Relaxed structures: TiNbC2

One point defect at a time was put into TiNbC2: Nb-on-Ti antisite; Nb vacancy; Ti-on-Nb antisite. The perfect cell has 28 atoms. Its lattice was held, and the atoms relaxed.

A neutral Nb-on-Ti antisite in TiNbC2 (R-3m), 28-atom cell, relaxed in r2SCAN (VASP):
{"group": "R-3", "cell": {"a": 8.256, "c": 15.258}, "sites": [["C", "6c", 0, 0, 0.2518], ["C", "18f", 0.0474, 0.8095, 0.4147], ["C", "18f", 0.0481, 0.8074, 0.9179], ["Nb", "3a", 0, 0, 0], ["Nb", "3b", 0, 0, 0.5], ["Nb", "18f", 0.047, 0.8079, 0.1673], ["Ti", "18f", 0.0464, 0.8097, 0.6665]]}

A neutral Nb-on-Ti antisite in TiNbC2 (R-3m), 28-atom cell, relaxed in PBE (GPAW):
{"group": "R-3", "cell": {"a": 8.256, "c": 15.255}, "sites": [["C", "6c", 0, 0, 0.2517], ["C", "18f", 0.0474, 0.8095, 0.4149], ["C", "18f", 0.0481, 0.8076, 0.9179], ["Nb", "3a", 0, 0, 0], ["Nb", "3b", 0, 0, 0.5], ["Nb", "18f", 0.0473, 0.8083, 0.1672], ["Ti", "18f", 0.0466, 0.8098, 0.6665]]}

A neutral Nb vacancy in TiNbC2 (R-3m), 28-atom cell, relaxed in r2SCAN (VASP):
{"group": "R-3", "cell": {"a": 8.256, "c": 15.258}, "sites": [["C", "6c", 0, 0, 0.2454], ["C", "18f", 0.0442, 0.8069, 0.4178], ["C", "18f", 0.0492, 0.8012, 0.9141], ["Nb", "18f", 0.0516, 0.806, 0.6669], ["Ti", "3b", 0, 0, 0.5], ["Ti", "18f", 0.0504, 0.8164, 0.1637]]}

A neutral Nb vacancy in TiNbC2 (R-3m), 28-atom cell, relaxed in PBE (GPAW):
{"group": "R-3", "cell": {"a": 8.256, "c": 15.255}, "sites": [["C", "6c", 0, 0, 0.246], ["C", "18f", 0.0448, 0.8072, 0.4179], ["C", "18f", 0.0489, 0.8025, 0.9144], ["Nb", "18f", 0.051, 0.8065, 0.6669], ["Ti", "3b", 0, 0, 0.5], ["Ti", "18f", 0.0507, 0.8163, 0.1637]]}

A neutral Ti-on-Nb antisite in TiNbC2 (R-3m), 28-atom cell, relaxed in PBE (GPAW):
{"group": "R-3", "cell": {"a": 8.256, "c": 15.255}, "sites": [["C", "6c", 0, 0, 0.2482], ["C", "18f", 0.0472, 0.8112, 0.9159], ["C", "18f", 0.0476, 0.8094, 0.4184], ["Nb", "18f", 0.0489, 0.8094, 0.667], ["Ti", "3a", 0, 0, 0], ["Ti", "3b", 0, 0, 0.5], ["Ti", "18f", 0.0483, 0.8111, 0.1661]]}
